Trigonal Cr3NiAs4 from first principles

Cr3NiAs4 was modelled from Cr3NiSb4 (P-3m1) by replacing Sb by As.

r2SCAN: meta-GGA DFT (VASP), gave the structure
PBEsol: plane-wave DFT (VASP), relaxed for itself
SevenNet-l3i5: machine-learned potential, relaxed for itself
LAK: meta-GGA DFT (VASP), at the r2SCAN geometry

Computing times, on virtual CPUs of a shared Intel Xeon server
Method | k-points | One run
r2SCAN (VASP) | 12×12×4 | 5.2 min on 8 CPUs
PBEsol (VASP) | 12×12×4 | 4.1 min on 2 CPUs
LAK (VASP) | 12×12×4 | 27 min on 2 CPUs
SevenNet-l3i5 | n/a | under 1 s on 1 CPU
One run is the wall time to compute the 8-atom cell from scratch, at fixed geometry with those k-points, plus any analysis of its bands, orbitals and charges, which differs between methods.

A machine-learned potential finds that this structure, once disturbed, distorts and gains at least 16 meV per atom. r2SCAN tends to overstate a metal's moments. The density of states is a broadened average over interpolated bands, and can be 20% or more from the value at the Fermi level itself. The spins were started parallel, and another order may lie lower.

Trigonal, P-3m1 (No. 164), with a = 3.661 Å, c = 11.313 Å
Cr 1b (0, 0, 1/2), 2c (0, 0, 0.2393)
Ni 1a (0, 0, 0)
As 2d (2/3, 1/3, 0.1063), 2d (1/3, 2/3, 0.3688)

At 0 K, SevenNet-l3i5 finds it unstable, with imaginary vibration in a supercell of 32 atoms (down to 83i cm⁻¹).

Property | r2SCAN | PBEsol | SevenNet-l3i5 | LAK
Formation energy (eV/atom) | −0.355 | −0.183 | −0.234 | n/a
Spin moment per atom (μB) | 1.27 | 0.77 | n/a | 1.27
Volume per atom (Å³) | 16.42 | 14.79 | 15.82 | n/a
Bulk modulus (GPa) | n/a | n/a | 108 | n/a
Density of states at E_F (states/eV per atom) | 0.36 | 0.72 | n/a | 0.26

It has no band gap in r2SCAN.